Relaxed structures: ZnCdTe2

In ZnCdTe2, one Zn atom in 7 was replaced by Ag, In or Sb. All runs used one cell of 28 atoms, in which the atoms and the lattice relaxed.

Ag substituting for Zn in ZnCdTe2 (R3m), 1 in 7, relaxed in r2SCAN (VASP):
{"group": "R3", "cell": {"a": 11.839, "c": 22.097}, "sites": [["Ag", "3a", 0, 0, 0.3608], ["Cd", "3a", 0, 0, 0.8552], ["Cd", "9b", 0.0486, 0.8074, 0.5219], ["Cd", "9b", 0.1432, 0.4299, 0.8544], ["Te", "3a", 0, 0, 0.2354], ["Te", "3a", 0, 0, 0.7274], ["Te", "9b", 0.0495, 0.8021, 0.3952], ["Te", "9b", 0.0498, 0.8115, 0.9054], ["Te", "9b", 0.1392, 0.4284, 0.7267], ["Te", "9b", 0.1436, 0.429, 0.2372], ["Zn", "9b", 0.0429, 0.8066, 0.0255], ["Zn", "9b", 0.1451, 0.4292, 0.3573]]}

Ag substituting for Zn in ZnCdTe2 (R3m), 1 in 7, relaxed in PBEsol (GPAW):
{"group": "R3", "cell": {"a": 11.697, "c": 21.831}, "sites": [["Ag", "3a", 0, 0, 0.0684], ["Cd", "3a", 0, 0, 0.5733], ["Cd", "9b", 0.0464, 0.2366, 0.2409], ["Cd", "9b", 0.1409, 0.7152, 0.5733], ["Te", "3a", 0, 0, 0.1931], ["Te", "3a", 0, 0, 0.7009], ["Te", "9b", 0.0444, 0.2382, 0.3685], ["Te", "9b", 0.0479, 0.2377, 0.8581], ["Te", "9b", 0.1372, 0.7158, 0.7], ["Te", "9b", 0.1447, 0.7166, 0.1901], ["Zn", "9b", 0.0491, 0.2377, 0.7376], ["Zn", "9b", 0.1399, 0.7102, 0.0697]]}

Sb substituting for Zn in ZnCdTe2 (R3m), 1 in 7, relaxed in r2SCAN (VASP):
{"group": "R3", "cell": {"a": 11.978, "c": 22.042}, "sites": [["Cd", "3a", 0, 0, 0.5755], ["Cd", "9b", 0.0466, 0.2302, 0.2393], ["Cd", "9b", 0.1395, 0.7153, 0.5724], ["Sb", "3a", 0, 0, 0.0337], ["Te", "3a", 0, 0, 0.1853], ["Te", "3a", 0, 0, 0.7041], ["Te", "9b", 0.0426, 0.2358, 0.3684], ["Te", "9b", 0.0472, 0.2385, 0.8618], ["Te", "9b", 0.1156, 0.7225, 0.7005], ["Te", "9b", 0.1471, 0.7177, 0.1925], ["Zn", "9b", 0.0368, 0.2294, 0.7422], ["Zn", "9b", 0.1474, 0.707, 0.0734]]}

Sb substituting for Zn in ZnCdTe2 (R3m), 1 in 7, relaxed in PBEsol (GPAW):
{"group": "R3", "cell": {"a": 11.84, "c": 21.734}, "sites": [["Cd", "3a", 0, 0, 0.4243], ["Cd", "9b", 0.0485, 0.8063, 0.0935], ["Cd", "9b", 0.151, 0.4377, 0.4283], ["Sb", "3a", 0, 0, 0.9675], ["Te", "3a", 0, 0, 0.2958], ["Te", "3a", 0, 0, 0.818], ["Te", "9b", 0.0506, 0.8135, 0.4735], ["Te", "9b", 0.0561, 0.7822, 0.9655], ["Te", "9b", 0.141, 0.4311, 0.299], ["Te", "9b", 0.142, 0.4282, 0.804], ["Zn", "9b", 0.041, 0.8151, 0.5932], ["Zn", "9b", 0.1397, 0.4376, 0.9244]]}
